Triclinic AgHg2I5 from first principles

The starting structure is a calculated one from the Alexandria database (agm005879176).

Method
Structure relaxed by r2SCAN in our DFT code. Also run on that structure: the hybrid HSE06 (our DFT code). Relaxed separately: PBEsol (our DFT code).

Computing times, on virtual CPUs of a shared AMD EPYC server
Method | k-points | One run
r2SCAN (our DFT code) | 4×4×4 | 3.4 min on 1 CPU
PBEsol (our DFT code) | 4×4×4 | 2 min on 1 CPU
r2SCAN+D3(BJ)-ATM (our DFT code) | 4×4×4 | 1.7 min on 1 CPU
HSE06 (our DFT code) | 2×2×2 | 82 s on 1 CPU
DD-PBE0 (VASP) | 2×2×2 | not given
One run is the wall time to compute the 8-atom cell from scratch, at fixed geometry with those k-points, plus any analysis of its bands, orbitals and charges, which differs between methods. One run of DD-PBE0 (VASP) leaves out the run for its permittivity.

Spin-orbit coupling is left out of the properties listed below, though the crystal holds Hg and I. The formation energy's elemental references include the I2 molecule.

Structure
The crystal is triclinic (P1). Its primitive cell in extended XYZ format, in Å:
8
Lattice="7.2381 0.1561 0.0167 3.0542 6.5183 0.0508 2.8264 1.6643 7.2973" pbc="T T T"
Ag 10.134 6.666 0.088
I 5.127 6.563 4.746
I 5.434 2.077 7.201
I 5.356 2.56 2.998
I 8.844 4.222 6.265
I 8.966 4.918 1.897
Hg 3.529 4.023 4.376
Hg 6.739 6.631 2.487

Ag has 4 I at 2.77 to 3.13 Å; Hg has 4 I at 2.68 to 3.17 Å.

Properties
Property | r2SCAN | HSE06 | PBEsol
Band gap (eV) | 1.87 | 2.48 | 1.36
Formation energy (eV/atom) | −0.472 | n/a | −0.435
Volume per atom (Å³) | 42.50 | n/a | 41.07
Bulk modulus (GPa) | n/a | n/a | 5
Harmonic-mean electron mass (m_e) | 0.402 | n/a | 0.288
Harmonic-mean hole mass (m_e) | 1.26 | n/a | 0.64

In r2SCAN the gap is direct; the valence edge is mainly I p; the conduction edge is mainly Hg s and I p. Local-orbital LDA in the program SIESTA has no result, as its relaxation didn't settle in 14 steps. mBEEF in the program VASP has no result, as its relaxation didn't settle in 14 steps.

Stability
At 0 K, r2SCAN finds a vibration that is very soft or unstable.